Relaxed structures: GeS

Biaxial strain was applied to GeS in the (100) plane. Positive strain is tensile. The atoms and the rest of the lattice relaxed, so that the only stress is the imposed one.

GeS (Pnma), +1.2% biaxial strain in the (100) plane, relaxed in rev-vdW-DF2 (VASP):
{"group": "Pnma", "cell": {"a": 10.546, "b": 3.732, "c": 4.331}, "sites": [["Ge", "4c", 0.1233, 0.75, 0.6275], ["S", "4c", 0.15, 0.25, 0.9983]]}

GeS (Pnma), +1.2% biaxial strain in the (100) plane, relaxed in LDA (GPAW):
{"group": "Pnma", "cell": {"a": 10.139, "b": 3.692, "c": 4.117}, "sites": [["Ge", "4c", 0.1182, 0.75, 0.6194], ["S", "4c", 0.147, 0.25, 0.0022]]}

GeS (Pnma), +2.4% biaxial strain in the (100) plane, relaxed in rev-vdW-DF2 (VASP):
{"group": "Pnma", "cell": {"a": 10.48, "b": 3.776, "c": 4.382}, "sites": [["Ge", "4c", 0.1227, 0.75, 0.6298], ["S", "4c", 0.1502, 0.25, 0.9938]]}

GeS (Pnma), +2.4% biaxial strain in the (100) plane, relaxed in LDA (GPAW):
{"group": "Pnma", "cell": {"a": 10.068, "b": 3.736, "c": 4.166}, "sites": [["Ge", "4c", 0.1173, 0.75, 0.6231], ["S", "4c", 0.1471, 0.25, 0.9981]]}

GeS (Pnma), +3.6% biaxial strain in the (100) plane, relaxed in rev-vdW-DF2 (VASP):
{"group": "Pnma", "cell": {"a": 10.409, "b": 3.82, "c": 4.433}, "sites": [["Ge", "4c", 0.1223, 0.75, 0.6323], ["S", "4c", 0.1504, 0.25, 0.9896]]}

GeS (Pnma), +3.6% biaxial strain in the (100) plane, relaxed in LDA (GPAW):
{"group": "Pnma", "cell": {"a": 9.986, "b": 3.779, "c": 4.214}, "sites": [["Ge", "4c", 0.1161, 0.75, 0.6271], ["S", "4c", 0.1473, 0.25, 0.9938]]}

GeS (Pnma), +3.6% biaxial strain in the (100) plane, relaxed in r2SCAN+rVV10 (VASP):
{"group": "Pnma", "cell": {"a": 10.336, "b": 3.734, "c": 4.573}, "sites": [["Ge", "4c", 0.1225, 0.75, 0.6363], ["S", "4c", 0.1531, 0.25, 0.9784]]}

GeS (Pnma), +3.6% biaxial strain in the (100) plane, other dimensions held, relaxed in rev-vdW-DF2 (VASP):
{"group": "Pnma", "cell": {"a": 10.601, "b": 3.82, "c": 4.433}, "sites": [["Ge", "4c", 0.125, 0.75, 0.6324], ["S", "4c", 0.1515, 0.25, 0.9915]]}

GeS (Pnma), +3.6% biaxial strain in the (100) plane, other dimensions held, relaxed in LDA (GPAW):
{"group": "Pnma", "cell": {"a": 10.201, "b": 3.779, "c": 4.214}, "sites": [["Ge", "4c", 0.1199, 0.75, 0.6251], ["S", "4c", 0.1484, 0.25, 0.9951]]}
